Relaxed structures: InBNP

In InBNP, every P atom was replaced by As or Sb. Each began in the structure of InBNP, and the atoms and the lattice relaxed within its symmetry.

InBNAs (R3m), relaxed in PBE (VASP):
{"group": "R3m", "cell": {"a": 3.497, "c": 17.376}, "sites": [["As", "3a", 0, 0, 0.1396], ["B", "3a", 0, 0, 0.5175], ["In", "3a", 0, 0, 0.9879], ["N", "3a", 0, 0, 0.605]]}

InBNAs (R3m), held on the lattice of InBNP, relaxed in PBE (VASP):
{"group": "R3m", "cell": {"a": 3.395, "c": 17.018}, "sites": [["As", "3a", 0, 0, 0.1392], ["B", "3a", 0, 0, 0.5165], ["In", "3a", 0, 0, 0.9892], ["N", "3a", 0, 0, 0.6052]]}
